Relaxed structures: K2AgAuS2

In K2AgAuS2, a fraction x of the S atoms was replaced by Se. Every composition used one cell of 12 atoms with 4 of these sites, and the atoms and the lattice relaxed.

K2AgAuS2 (Amm2), relaxed in r2SCAN (our DFT code):
{"group": "Amm2", "cell": {"a": 9.185, "b": 4.369, "c": 7.605}, "sites": [["Ag", "2a", 0, 0, 0.333], ["Au", "2b", 0.5, 0, 0.6951], ["K", "4c", 0.2465, 0, 0.0007], ["S", "2a", 0, 0, 0.6652], ["S", "2b", 0.5, 0, 0.3054]]}

K2AgAuS2 (Amm2), relaxed in PBEsol (our DFT code):
{"group": "Amm2", "cell": {"a": 9.262, "b": 4.313, "c": 7.351}, "sites": [["Ag", "2a", 0, 0, 0.6671], ["Au", "2b", 0.5, 0, 0.3185], ["K", "4c", 0.2475, 0, 0.9997], ["S", "2a", 0, 0, 0.3312], ["S", "2b", 0.5, 0, 0.6838]]}

K2AgAuS2 (Amm2), relaxed in r2SCAN+SOC (our DFT code):
{"group": "Amm2", "cell": {"a": 9.201, "b": 4.357, "c": 7.6}, "sites": [["Ag", "2a", 0, 0, 0.333], ["Au", "2b", 0.5, 0, 0.695], ["K", "4c", 0.2465, 0, 0.0007], ["S", "2a", 0, 0, 0.665], ["S", "2b", 0.5, 0, 0.3055]]}

K2AgAuS2 (Amm2), relaxed in TM (VASP):
{"group": "Amm2", "cell": {"a": 8.925, "b": 4.358, "c": 7.541}, "sites": [["Ag", "2a", 0, 0, 0.667], ["Au", "2b", 0.5, 0, 0.3091], ["K", "4c", 0.2466, 0, 0.9995], ["S", "2a", 0, 0, 0.3338], ["S", "2b", 0.5, 0, 0.6911]]}

K2AgAuS2 (Amm2), relaxed in HISS (our DFT code):
{"group": "Amm2", "cell": {"a": 9.28, "b": 4.366, "c": 7.652}, "sites": [["Ag", "2a", 0, 0, 0.3331], ["Au", "2b", 0.5, 0, 0.6981], ["K", "4c", 0.2462, 0, 0.0015], ["S", "2a", 0, 0, 0.6644], ["S", "2b", 0.5, 0, 0.3012]]}

K2AgAuS2 (Amm2), relaxed in HSE06 (our DFT code):
{"group": "Amm2", "cell": {"a": 9.348, "b": 4.375, "c": 7.662}, "sites": [["Ag", "2a", 0, 0, 0.3332], ["Au", "2b", 0.5, 0, 0.6965], ["K", "4c", 0.2464, 0, 0.0017], ["S", "2a", 0, 0, 0.6646], ["S", "2b", 0.5, 0, 0.3023]]}

K4Ag2Au2SeS3 (Imm2), relaxed in PBEsol (our DFT code):
{"group": "Imm2", "cell": {"a": 4.334, "b": 18.552, "c": 7.436}, "sites": [["Ag", "4d", 0, 0.2504, 0.3334], ["Au", "2a", 0, 0, 0.6535], ["Au", "2b", 0, 0.5, 0.6853], ["K", "4d", 0, 0.1263, 0.0008], ["K", "4d", 0, 0.3718, 0.9997], ["S", "2a", 0, 0, 0.3255], ["S", "4d", 0, 0.2503, 0.6682], ["Se", "2b", 0, 0.5, 0.3315]]}

K4Ag2Au2SeS3 (Imm2), relaxed in HSE06 (our DFT code):
{"group": "Imm2", "cell": {"a": 4.407, "b": 18.809, "c": 7.574}, "sites": [["Ag", "4d", 0, 0.2502, 0.6667], ["Au", "2a", 0, 0, 0.3412], ["Au", "2b", 0, 0.5, 0.3012], ["K", "4d", 0, 0.1254, 0.0012], ["K", "4d", 0, 0.3706, 0.9986], ["S", "2a", 0, 0, 0.6814], ["S", "4d", 0, 0.2509, 0.3324], ["Se", "2b", 0, 0.5, 0.6783]]}

K2AgAuSeS (Cm), relaxed in PBEsol (our DFT code):
{"group": "Cm", "cell": {"a": 20.112, "b": 4.372, "c": 7.51, "beta": 111.92}, "sites": [["Ag", "2a", 0.0003, 0, 0.3218], ["Ag", "2a", 0.4995, 0, 0.8451], ["Au", "2a", 0.2496, 0, 0.9359], ["Au", "2a", 0.2504, 0.5, 0.4041], ["K", "2a", 0.1239, 0, 0.1253], ["K", "2a", 0.1247, 0.5, 0.6235], ["K", "2a", 0.374, 0.5, 0.876], ["K", "2a", 0.3774, 0, 0.3754], ["S", "2a", 0.2499, 0.5, 0.0751], ["S", "2a", 0.4996, 0, 0.1706], ["Se", "2a", 0.0004, 0, 0.6667], ["Se", "2a", 0.2502, 0, 0.5805]]}

K2AgAuSeS (Cm), relaxed in r2SCAN+SOC (our DFT code):
{"group": "Cm", "cell": {"a": 20.11, "b": 4.43, "c": 7.638, "beta": 112.31}, "sites": [["Ag", "2a", 0.4996, 0, 0.8441], ["Ag", "2a", 0.5, 0.5, 0.3214], ["Au", "2a", 0.2496, 0, 0.9516], ["Au", "2a", 0.2505, 0.5, 0.4127], ["K", "2a", 0.1225, 0, 0.1253], ["K", "2a", 0.1254, 0.5, 0.6223], ["K", "2a", 0.3736, 0.5, 0.8742], ["K", "2a", 0.3786, 0, 0.3773], ["S", "2a", 0.2498, 0.5, 0.0679], ["S", "2a", 0.4988, 0, 0.1683], ["Se", "2a", 0.0013, 0, 0.6664], ["Se", "2a", 0.2504, 0, 0.5686]]}

K2AgAuSeS (Cm), relaxed in TM (VASP):
{"group": "Cm", "cell": {"a": 19.526, "b": 4.421, "c": 7.597, "beta": 112.89}, "sites": [["Ag", "2a", 0.0004, 0, 0.6779], ["Ag", "2a", 0.4994, 0, 0.1557], ["Au", "2a", 0.2493, 0, 0.5591], ["Au", "2a", 0.2507, 0.5, 0.0932], ["K", "2a", 0.1235, 0, 0.1214], ["K", "2a", 0.125, 0.5, 0.6272], ["K", "2a", 0.3741, 0.5, 0.8713], ["K", "2a", 0.3774, 0, 0.3804], ["S", "2a", 0.2496, 0.5, 0.4265], ["S", "2a", 0.4996, 0, 0.8298], ["Se", "2a", 0.0005, 0, 0.3349], ["Se", "2a", 0.2505, 0, 0.9227]]}

K2AgAuSeS (Cm), relaxed in HISS (our DFT code):
{"group": "Cm", "cell": {"a": 20.306, "b": 4.436, "c": 7.707, "beta": 112.3}, "sites": [["Ag", "2a", 0.4995, 0, 0.8437], ["Ag", "2a", 0.4999, 0.5, 0.3221], ["Au", "2a", 0.2495, 0, 0.9603], ["Au", "2a", 0.2505, 0.5, 0.4162], ["K", "2a", 0.1215, 0, 0.1258], ["K", "2a", 0.1261, 0.5, 0.6226], ["K", "2a", 0.3727, 0.5, 0.8725], ["K", "2a", 0.3797, 0, 0.3796], ["S", "2a", 0.25, 0.5, 0.0633], ["S", "2a", 0.4984, 0, 0.1665], ["Se", "2a", 0.0018, 0, 0.6662], ["Se", "2a", 0.2503, 0, 0.5613]]}

K2AgAuSeS (Cm), relaxed in HSE06 (our DFT code):
{"group": "Cm", "cell": {"a": 20.423, "b": 4.447, "c": 7.711, "beta": 112.17}, "sites": [["Ag", "2a", 0.4996, 0, 0.8442], ["Ag", "2a", 0.4999, 0.5, 0.322], ["Au", "2a", 0.2497, 0, 0.9572], ["Au", "2a", 0.2504, 0.5, 0.4153], ["K", "2a", 0.1219, 0, 0.1258], ["K", "2a", 0.1258, 0.5, 0.6228], ["K", "2a", 0.3729, 0.5, 0.8726], ["K", "2a", 0.3794, 0, 0.3796], ["S", "2a", 0.25, 0.5, 0.0642], ["S", "2a", 0.4986, 0, 0.1671], ["Se", "2a", 0.0016, 0, 0.6664], ["Se", "2a", 0.2502, 0, 0.5629]]}

K2AgAuSeS (Cm), relaxed in LDA (SIESTA):
{"group": "Cm", "cell": {"a": 19.308, "b": 4.355, "c": 7.528, "beta": 112.93}, "sites": [["Ag", "2a", 0.0008, 0.5, 0.8481], ["Ag", "2a", 0.4995, 0.5, 0.3201], ["Au", "2a", 0.2492, 0, 0.899], ["Au", "2a", 0.2507, 0.5, 0.4355], ["K", "2a", 0.1225, 0.5, 0.6197], ["K", "2a", 0.1259, 0, 0.1289], ["K", "2a", 0.3754, 0, 0.3741], ["K", "2a", 0.3762, 0.5, 0.8778], ["S", "2a", 0.0005, 0.5, 0.1711], ["S", "2a", 0.2501, 0, 0.5773], ["Se", "2a", 0.2497, 0.5, 0.0838], ["Se", "2a", 0.4994, 0.5, 0.6647]]}

K4Ag2Au2Se3S (Imm2), relaxed in PBEsol (our DFT code):
{"group": "Imm2", "cell": {"a": 4.425, "b": 18.664, "c": 7.593}, "sites": [["Ag", "2a", 0, 0, 0.6548], ["Ag", "2b", 0, 0.5, 0.6788], ["Au", "4d", 0, 0.2504, 0.3312], ["K", "4d", 0, 0.1225, 0.0022], ["K", "4d", 0, 0.3761, 0.9988], ["S", "2a", 0, 0, 0.3296], ["Se", "2b", 0, 0.5, 0.3338], ["Se", "4d", 0, 0.2499, 0.6693]]}

K4Ag2Au2Se3S (Imm2), relaxed in HSE06 (our DFT code):
{"group": "Imm2", "cell": {"a": 4.486, "b": 18.954, "c": 7.707}, "sites": [["Ag", "2a", 0, 0, 0.3442], ["Ag", "2b", 0, 0.5, 0.3215], ["Au", "4d", 0, 0.2504, 0.6728], ["K", "4d", 0, 0.1224, 0.9975], ["K", "4d", 0, 0.376, 0.0007], ["S", "2a", 0, 0, 0.6696], ["Se", "2b", 0, 0.5, 0.6658], ["Se", "4d", 0, 0.25, 0.3284]]}

K2AgAuSe2 (Amm2), relaxed in r2SCAN (our DFT code):
{"group": "Amm2", "cell": {"a": 9.324, "b": 4.522, "c": 7.762}, "sites": [["Ag", "2a", 0, 0, 0.6677], ["Au", "2b", 0.5, 0, 0.3286], ["K", "4c", 0.2491, 0, 0.0003], ["Se", "2a", 0, 0, 0.333], ["Se", "2b", 0.5, 0, 0.6701]]}

K2AgAuSe2 (Amm2), relaxed in PBEsol (our DFT code):
{"group": "Amm2", "cell": {"a": 9.366, "b": 4.466, "c": 7.664}, "sites": [["Ag", "2a", 0, 0, 0.6674], ["Au", "2b", 0.5, 0, 0.3306], ["K", "4c", 0.2491, 0, 0.0001], ["Se", "2a", 0, 0, 0.3326], ["Se", "2b", 0.5, 0, 0.6692]]}

K2AgAuSe2 (Amm2), relaxed in HISS (our DFT code):
{"group": "Amm2", "cell": {"a": 9.466, "b": 4.524, "c": 7.775}, "sites": [["Ag", "2a", 0, 0, 0.6682], ["Au", "2b", 0.5, 0, 0.3188], ["K", "4c", 0.2486, 0, 0.0009], ["Se", "2a", 0, 0, 0.3337], ["Se", "2b", 0.5, 0, 0.6776]]}

K2AgAuSe2 (Amm2), relaxed in HSE06 (our DFT code):
{"group": "Amm2", "cell": {"a": 9.522, "b": 4.534, "c": 7.785}, "sites": [["Ag", "2a", 0, 0, 0.6679], ["Au", "2b", 0.5, 0, 0.3217], ["K", "4c", 0.2487, 0, 0.0007], ["Se", "2a", 0, 0, 0.3333], ["Se", "2b", 0.5, 0, 0.6758]]}

K2AgAuSe2 (Amm2), relaxed in LDA (SIESTA):
{"group": "Amm2", "cell": {"a": 8.842, "b": 4.469, "c": 7.702}, "sites": [["Ag", "2a", 0, 0, 0.6671], ["Au", "2b", 0.5, 0, 0.3321], ["K", "4c", 0.2489, 0, 0.0001], ["Se", "2a", 0, 0, 0.333], ["Se", "2b", 0.5, 0, 0.6676]]}
